Relaxed structures: Ga3Te2Se

Sheets with different numbers of layers were taken from layered Ga3Te2Se, stacked as in the bulk. Each sheet stands free in vacuum, and its atoms and in-plane lattice relaxed.

Ga3Te2Se (C2/m), relaxed in LDA (CP2K):
{"group": "C2/m", "cell": {"a": 17.117, "b": 3.965, "c": 10.092, "beta": 104.2}, "sites": [["Ga", "4i", 0.0626, 0.5, 0.0872], ["Ga", "4i", 0.1372, 0, 0.4313], ["Ga", "4i", 0.2334, 0, 0.294], ["Se", "4i", 0.147, 0, 0.0612], ["Te", "4i", 0.0366, 0.5, 0.3372], ["Te", "4i", 0.1643, 0, 0.6988]]}

A sheet of Ga3Te2Se (C2/m), 1 layer, relaxed in PBE+D3(BJ) (GPAW):
12
Lattice="3.9961 0 0 -1.998 11.5679 0 0 0 18.4966" pbc="T T F"
Te 0 6.395 6.497
Te 1.998 2.682 7.262
Se 1.998 9.809 7.53
Ga 1.998 7.363 7.976
Ga 0 4.259 8.077
Ga 0 10.374 8.984
Ga 1.998 1.194 9.513
Ga 1.998 7.309 10.419
Ga 0 4.204 10.521
Se 0 1.759 10.967
Te 0 8.886 11.234
Te 1.998 5.173 12

A sheet of Ga3Te2Se (C2/m), 1 layer, relaxed in LDA (CP2K):
12
Lattice="3.9481 0 0 -1.9741 11.4463 0 0 0 18.4966" pbc="T T F"
Te 0 6.34 6.56
Te 1.974 2.662 7.286
Se 1.974 9.704 7.584
Ga 1.974 7.299 8.009
Ga 0 4.213 8.092
Ga 0 10.27 9.001
Ga 1.974 1.176 9.496
Ga 1.974 7.233 10.405
Ga 0 4.147 10.488
Se 0 1.742 10.912
Te 0 8.784 11.211
Te 1.974 5.106 11.937

A sheet of Ga3Te2Se (C2/m), 2 layers, relaxed in PBE+D3(BJ) (GPAW):
24
Lattice="4.0028 0 0 -2.0014 11.5923 0 0 0 25.8563" pbc="T T F"
Te 0 6.428 6.514
Te 2.001 2.711 7.303
Se 2.001 9.862 7.542
Ga 2.001 7.411 7.981
Ga 0 4.295 8.103
Ga 0 10.427 8.994
Ga 2.001 1.22 9.553
Ga 2.001 7.321 10.423
Ga 0 4.244 10.545
Se 0 1.801 11.003
Te 0 8.906 11.217
Te 2.001 5.205 12.017
Te 2.001 10.968 13.839
Te 0 7.267 14.639
Se 2.001 2.78 14.853
Ga 2.001 0.337 15.311
Ga 2.001 8.852 15.433
Ga 0 3.36 16.303
Ga 0 5.746 16.863
Ga 2.001 0.285 17.753
Ga 2.001 8.762 17.875
Se 2.001 6.311 18.314
Te 0 1.87 18.553
Te 0 9.745 19.343

A sheet of Ga3Te2Se (C2/m), 2 layers, relaxed in LDA (CP2K):
24
Lattice="3.9613 0 0 -1.9806 11.4785 0 0 0 25.8563" pbc="T T F"
Te 0 6.378 6.6
Te 1.981 2.693 7.333
Se 1.981 9.755 7.605
Ga 1.981 7.349 8.038
Ga 0 4.246 8.128
Ga 0 10.323 9.016
Ga 1.981 1.196 9.538
Ga 1.981 7.254 10.434
Ga 0 4.178 10.525
Se 0 1.77 10.955
Te 0 8.819 11.216
Te 1.981 5.133 11.973
Te 1.981 10.881 13.884
Te 0 7.195 14.641
Se 1.981 2.765 14.901
Ga 1.981 0.357 15.331
Ga 1.981 8.76 15.422
Ga 0 3.339 16.319
Ga 0 5.691 16.84
Ga 1.981 0.29 17.728
Ga 1.981 8.665 17.818
Se 1.981 6.259 18.251
Te 0 1.842 18.524
Te 0 9.636 19.256
